Relaxed structures: In2AlN3

In In2AlN3, every Al atom was replaced by Sc or Ga. Each began in the structure of In2AlN3, and the atoms and the lattice relaxed within its symmetry.

In2ScN3 (P-3m1), relaxed in PBE (GPAW):
{"group": "P-3m1", "cell": {"a": 3.291, "c": 7.955}, "sites": [["In", "2d", "1/3", "2/3", 0.6717], ["N", "1b", 0, 0, 0.5], ["N", "2d", "1/3", "2/3", 0.1555], ["Sc", "1a", 0, 0, 0]]}

In2ScN3 (P-3m1), held on the lattice of In2AlN3, relaxed in PBEsol (VASP):
{"group": "P-3m1", "cell": {"a": 3.147, "c": 7.794}, "sites": [["In", "2d", "1/3", "2/3", 0.6717], ["N", "1b", 0, 0, 0.5], ["N", "2d", "1/3", "2/3", 0.1561], ["Sc", "1a", 0, 0, 0]]}

In2ScN3 (P-3m1), held on the lattice of In2AlN3, relaxed in PBE (GPAW):
{"group": "P-3m1", "cell": {"a": 3.175, "c": 7.863}, "sites": [["In", "2d", "1/3", "2/3", 0.6717], ["N", "1b", 0, 0, 0.5], ["N", "2d", "1/3", "2/3", 0.1558], ["Sc", "1a", 0, 0, 0]]}

In2ScN3 (P-3m1), held on the lattice of In2AlN3, relaxed in r2SCAN (VASP):
{"group": "P-3m1", "cell": {"a": 3.151, "c": 7.809}, "sites": [["In", "2d", "1/3", "2/3", 0.671], ["N", "1b", 0, 0, 0.5], ["N", "2d", "1/3", "2/3", 0.1575], ["Sc", "1a", 0, 0, 0]]}
